Relaxed structures: SrCd2As2

In SrCd2As2, one Cd atom in 12 was replaced by Li, Cu or In. All runs used one cell of 30 atoms, in which the atoms and the lattice relaxed.

Li substituting for Cd in SrCd2As2 (P-3m1), 1 in 12, relaxed in r2SCAN (VASP):
{"group": "P31m", "cell": {"a": 7.735, "c": 14.901}, "sites": [["As", "1a", 0, 0, 0.3744], ["As", "1a", 0, 0, 0.8759], ["As", "2b", "1/3", "2/3", 0.3752], ["As", "2b", "1/3", "2/3", 0.8723], ["As", "3c", 0, 0.6664, 0.1258], ["As", "3c", 0, 0.6729, 0.6273], ["Cd", "1a", 0, 0, 0.1841], ["Cd", "2b", "1/3", "2/3", 0.1845], ["Cd", "2b", "1/3", "2/3", 0.68], ["Cd", "3c", 0, 0.6665, 0.3168], ["Cd", "3c", 0, 0.6733, 0.8118], ["Li", "1a", 0, 0, 0.6917], ["Sr", "3c", 0, 0.3328, 0.5045], ["Sr", "3c", 0, 0.3335, 0.9971]]}

Li substituting for Cd in SrCd2As2 (P-3m1), 1 in 12, relaxed in PBEsol (VASP):
{"group": "P31m", "cell": {"a": 7.664, "c": 14.684}, "sites": [["As", "1a", 0, 0, 0.3759], ["As", "1a", 0, 0, 0.8772], ["As", "2b", "1/3", "2/3", 0.3764], ["As", "2b", "1/3", "2/3", 0.8732], ["As", "3c", 0, 0.6665, 0.1246], ["As", "3c", 0, 0.6736, 0.6263], ["Cd", "1a", 0, 0, 0.1844], ["Cd", "2b", "1/3", "2/3", 0.1847], ["Cd", "2b", "1/3", "2/3", 0.6798], ["Cd", "3c", 0, 0.6666, 0.3167], ["Cd", "3c", 0, 0.6732, 0.8122], ["Li", "1a", 0, 0, 0.6904], ["Sr", "3c", 0, 0.3335, 0.9973], ["Sr", "3c", 0, 0.3336, 0.5042]]}

Cu substituting for Cd in SrCd2As2 (P-3m1), 1 in 12, relaxed in r2SCAN (VASP):
{"group": "P31m", "cell": {"a": 7.694, "c": 14.977}, "sites": [["As", "1a", 0, 0, 0.3759], ["As", "1a", 0, 0, 0.8831], ["As", "2b", "1/3", "2/3", 0.3762], ["As", "2b", "1/3", "2/3", 0.8717], ["As", "3c", 0, 0.6665, 0.1272], ["As", "3c", 0, 0.6841, 0.6294], ["Cd", "1a", 0, 0, 0.1854], ["Cd", "2b", "1/3", "2/3", 0.1855], ["Cd", "2b", "1/3", "2/3", 0.6839], ["Cd", "3c", 0, 0.6672, 0.317], ["Cd", "3c", 0, 0.6819, 0.8135], ["Cu", "1a", 0, 0, 0.6542], ["Sr", "3c", 0, 0.3349, 0.9985], ["Sr", "3c", 0, 0.3367, 0.5034]]}

Cu substituting for Cd in SrCd2As2 (P-3m1), 1 in 12, relaxed in PBEsol (VASP):
{"group": "P31m", "cell": {"a": 7.626, "c": 14.74}, "sites": [["As", "1a", 0, 0, 0.3776], ["As", "1a", 0, 0, 0.8814], ["As", "2b", "1/3", "2/3", 0.3771], ["As", "2b", "1/3", "2/3", 0.8727], ["As", "3c", 0, 0.6668, 0.1256], ["As", "3c", 0, 0.6847, 0.6285], ["Cd", "1a", 0, 0, 0.1859], ["Cd", "2b", "1/3", "2/3", 0.1854], ["Cd", "2b", "1/3", "2/3", 0.6829], ["Cd", "3c", 0, 0.6673, 0.3168], ["Cd", "3c", 0, 0.6793, 0.8135], ["Cu", "1a", 0, 0, 0.6598], ["Sr", "3c", 0, 0.3343, 0.9983], ["Sr", "3c", 0, 0.3371, 0.5037]]}

In substituting for Cd in SrCd2As2 (P-3m1), 1 in 12, relaxed in r2SCAN (VASP):
{"group": "P31m", "cell": {"a": 7.834, "c": 14.803}, "sites": [["As", "1a", 0, 0, 0.3744], ["As", "1a", 0, 0, 0.8677], ["As", "2b", "1/3", "2/3", 0.3737], ["As", "2b", "1/3", "2/3", 0.8763], ["As", "3c", 0, 0.6635, 0.6272], ["As", "3c", 0, 0.6667, 0.1253], ["Cd", "1a", 0, 0, 0.1826], ["Cd", "2b", "1/3", "2/3", 0.1821], ["Cd", "2b", "1/3", "2/3", 0.6854], ["Cd", "3c", 0, 0.6595, 0.8199], ["Cd", "3c", 0, 0.6667, 0.3162], ["In", "1a", 0, 0, 0.6806], ["Sr", "3c", 0, 0.3323, 0.0012], ["Sr", "3c", 0, 0.3338, 0.4968]]}

In substituting for Cd in SrCd2As2 (P-3m1), 1 in 12, relaxed in PBEsol (VASP):
{"group": "P31m", "cell": {"a": 7.767, "c": 14.579}, "sites": [["As", "1a", 0, 0, 0.3755], ["As", "1a", 0, 0, 0.8689], ["As", "2b", "1/3", "2/3", 0.3747], ["As", "2b", "1/3", "2/3", 0.8778], ["As", "3c", 0, 0.6629, 0.626], ["As", "3c", 0, 0.6666, 0.1242], ["Cd", "1a", 0, 0, 0.1824], ["Cd", "2b", "1/3", "2/3", 0.1819], ["Cd", "2b", "1/3", "2/3", 0.6857], ["Cd", "3c", 0, 0.6595, 0.82], ["Cd", "3c", 0, 0.6667, 0.3163], ["In", "1a", 0, 0, 0.68], ["Sr", "3c", 0, 0.332, 0.0011], ["Sr", "3c", 0, 0.3338, 0.4968]]}
